Monoclinic NbW5CN5 from first principles

The starting structure is that of WN (P-6m2), with 1/6 of the N replaced by C and 1/6 of the W replaced by Nb in one ordered arrangement.

Method
Our DFT code relaxed the cell in r2SCAN, with our DFT code's soft PAW datasets, plane waves to 500 eV, Gaussian smearing of 0.1 eV. A copy was also relaxed with the hybrid HSE06 (our DFT code), PBEsol (our DFT code) and the machine-learned potential PET-MAD-S 1.6.

Computing times, on virtual CPUs of a shared AMD EPYC server
Method | k-points | One run
r2SCAN (our DFT code) | 7×12×4 | 2.2 min on 1 CPU
r2SCAN (VASP) | 7×12×4 | not given
PBEsol (our DFT code) | 7×12×4 | 96 s on 1 CPU
MS-B86bl (VASP) | 7×12×4 | not given
r2SCAN+SOC (our DFT code) | 7×12×4 | 2.3 min on 2 CPUs
HSE06 (our DFT code) | 7×11×4 | 74 s on 6 CPUs
PET-MAD-S 1.6 | n/a | under 1 s on 1 CPU
One run is the wall time to compute the 12-atom cell from scratch, at fixed geometry with those k-points, plus any analysis of its bands, orbitals and charges, which differs between methods.

The formation energy's elemental references include diamond-cubic C. HSE06 tends to make a metal's bands too wide and its moments too large, so a GGA is often nearer to measurement. The density of states is a broadened average over interpolated bands, and can be 20% or more from the value at the Fermi level itself.

Structure
Monoclinic, Pm (No. 6), with a = 5.004 Å, b = 2.885 Å, c = 8.581 Å, β = 90.1°
C 1b (0.839, 1/2, 0.336)
N 1b (0.834, 1/2, 0.998), 1b (0.833, 1/2, 0.667), 1a (0.331, 0, 0.995), 1a (0.334, 0, 0.666), 1a (0.331, 0, 0.338)
Nb 1b (0.499, 1/2, 0.167)
W 1a (0.995, 0, 0.834), 1a (0.998, 0, 0.499), 1a (0.999, 0, 0.169), 1b (0.501, 1/2, 0.832), 1b (0.505, 1/2, 0.499)

Stability
At 0 K, PET-MAD-S 1.6 finds no imaginary vibration in a supercell of 48 atoms.

Properties
Property | r2SCAN | HSE06 | PBEsol | PET-MAD-S 1.6
Formation energy (eV/atom) | −0.393 | −0.287 | −0.475 | −0.378
Volume per atom (Å³) | 10.32 | 10.17 | 10.18 | 10.34
Bulk modulus (GPa) | n/a | n/a | n/a | 309
Density of states within 0.4 eV of E_F (states/eV per atom) | 0.41 | 0.34 | 0.41 | n/a

It has no band gap in r2SCAN, and the states at the Fermi level are mainly W d. It has none in HSE06 either.